Crystal record: Y2Ti2SiGe (Imma)

Y2Ti2SiGe was modelled from YZrGe (P4/nmm) by replacing Zr by Ti, then replacing 50% of the Ge by Si in an ordered pattern.

Method
We optimised the atoms and lattice with plane-wave r2SCAN, keeping the symmetry. For comparison we relaxed it with the hybrid HSE06 and PBEsol.

Computing times, on virtual CPUs of a shared AMD EPYC server
Method | k-points | One run
r2SCAN | 6×6×6 | 1.7 min on 1 CPU
PBEsol | 6×6×6 | 52 s on 1 CPU
r2SCAN+SOC | 6×6×6 | 2.1 min on 2 CPUs
HSE06 | 6×6×6 | 59 s on 8 CPUs
One run is the wall time to compute the 12-atom cell from scratch, at fixed geometry with those k-points, plus any analysis of its bands, orbitals and charges, which differs between methods.

HSE06 tends to make a metal's bands too wide and its moments too large, so a GGA is often nearer to measurement. The density of states is a broadened average over interpolated bands, and can be 20% or more from the value at the Fermi level itself.

Structure
The crystal is orthorhombic (Imma). Its primitive cell in extended XYZ format, in Å:
12
Lattice="-4.0486 4.0486 0 -4.0485 -4.0485 0 4.0485 0 7.6113" pbc="T T T"
Si 2.024 0 5.811
Si -4.049 -2.024 1.8
Ge -2.024 0 5.763
Ge -4.049 2.024 1.848
Y -6.073 0 2.614
Y -2.024 0 2.603
Y 0 2.024 4.997
Y 0 -2.024 5.009
Ti -0.006 0.006 0
Ti -4.043 -0.006 0
Ti -2.03 -2.018 0
Ti -2.018 2.018 0

Stability
At 0 K, r2SCAN finds no imaginary vibration at the zone centre.

Properties
Formation energy (eV/atom): r2SCAN gives −0.763, HSE06 gives −0.764, PBEsol gives −0.739
Volume per atom (Å³): r2SCAN gives 20.79, HSE06 gives 20.66, PBEsol gives 20.15
Bulk modulus (GPa): HSE06 gives 96, PBEsol gives 95
Density of states within 0.4 eV of E_F (states/eV per atom): r2SCAN gives 0.94, HSE06 gives 0.69, PBEsol gives 1.08
Shear modulus (GPa): HSE06 gives 54, PBEsol gives 50
Debye temperature from elasticity (K): HSE06 gives 395, PBEsol gives 378

It has no band gap in r2SCAN, and the states at the Fermi level are mainly Ti d and Y d. It has none in HSE06 either.